Monoclinic Li2CoCrF7 from first principles

The starting structure is that of Na2NiAlF7 (Imma), with Al replaced by Cr, Ni replaced by Co, and Na replaced by Li.

Method
VASP relaxed the atoms and the lattice in PBE+U, with PBE PAW potentials (Li_sv, F, Cr_pv, Co), a 520 eV cutoff, Gaussian smearing of 0.05 eV, U = 3.7 eV on Cr d, U = 3.32 eV on Co d and 4×4×4 k-points along the computed cell's own vectors. r2SCAN was run once at that geometry, with no U, from the same starting spins. Its potential for Cr has the 3p shell in the core. The spins are collinear and spin–orbit coupling is left out, so no moment has an orbital part. An atom's moment is the part within a sphere round it, so the atoms' moments needn't add up to the cell's. In a test, such moments on V to Ni lay typically 0.2 to 0.4 μB from measured ordered moments. In a test, a search of spin orders like the one below ended with antiparallel spins for three in four known antiferromagnets, and with parallel ones for seven in eight ferromagnets.

Computing times, on virtual CPUs of a shared Intel Xeon server
Method | k-points | Work | Runs | Total CPU time
PBE+U (VASP) | 4×4×4 | 1 cell of 22 atoms, relaxed | 6 | 5.2 h
r2SCAN (VASP) | 4×4×4 | 1 cell of 22 atoms, fixed geometry | 1 | 2.8 h
A total includes any relaxation, mostly from another method's geometry, and further runs for band edges, spin states, other properties or references, whose cells and meshes can differ.

A machine-learned potential finds that the relaxed structure, once disturbed, distorts and gains about 48 meV per atom or more. The relaxed crystal lies within 0.1 Å of the higher symmetry Imma. In a test of crystals so near a higher symmetry, about one in twenty had stopped over 1 meV per atom short of its minimum. The PBE+U formation energy is against the pure elements, each relaxed by the same method but with no U on Cr or Co. It includes the fitted corrections of Wang et al. (2021) that the Materials Project uses: −0.462 eV for each F, −1.999 eV for each Cr and −1.638 eV for each Co. In a test on known compounds, such values lay typically 0.05 eV per atom from measured enthalpies, and over 0.18 in one case of ten. It doesn't show whether the crystal is stable against other compounds.

Results
Property | Method and value
Net spin moment of the 22-atom cell | PBE+U gives 6.00 μB, r2SCAN gives 6.00 μB
Formation energy | PBE+U gives −2.855 eV/atom
Volume | PBE+U gives 12.13 Å³ per atom

In PBE+U the state given has antiparallel spins that don't cancel, and a gap at the computed k-points. Its spins started with sizes of 4 μB on Cr and 4 μB on Co. The crystal was first relaxed from a start with parallel spins, and two other patterns of signs were then tried at that geometry. The lower lay 2 meV per atom of Co or Cr below the first state, so it was relaxed in its turn and is the one given. The first had parallel spins, with a net moment of 12.00 μB for this cell. So small a difference leaves the true order open. The relaxation kept the symmetry of the atoms and their starting spins. Any distortions of under 0.02 Å were then averaged out. The crystal started in the space group Imma and ended in C2/m. That change may belong to this one state at 0 K, and need not be seen in a sample.

Structure
The crystal is monoclinic (C2/m). Its 22-atom cell in POSCAR format:
Li2CoCrF7
1.0
-3.6839 5.1705 3.4865
3.6839 -5.1852 3.5083
3.6839 5.1852 -3.5083
Li F Cr Co
4 14 2 2
Direct
0 0 0.5
0 0.5 0
0 0 0
0.5 0 0.5
0.5917 0.2712 0.9266
0.1565 0.3361 0.4247
0.6027 0.8556 0.7472
0.1905 0.76 0.4304
0.5917 0.6651 0.3205
0.1709 0.2386 0.9322
0.3973 0.1444 0.2528
0.8095 0.24 0.5696
0.8291 0.7614 0.0678
0.4083 0.3349 0.6795
0.1565 0.7318 0.8204
0.4083 0.7288 0.0734
0.8435 0.6639 0.5753
0.8435 0.2682 0.1796
0.5 0.5 0
0 0.5 0.5
0.5 0 0
0.5 0.5 0.5

Spin moments in μB, in the same order of atoms:
PBE+U: 0.00 0.00 0.00 0.00 0.02 0.03 0.06 0.00 0.02 0.00 0.06 0.00 0.00 0.02 0.03 0.02 0.03 0.03 2.94 −2.91 2.79 2.79
r2SCAN: 0.00 0.00 0.00 0.00 0.03 0.02 0.08 −0.01 0.03 0.01 0.08 −0.01 0.01 0.03 0.02 0.03 0.02 0.02 2.90 −2.87 2.76 2.76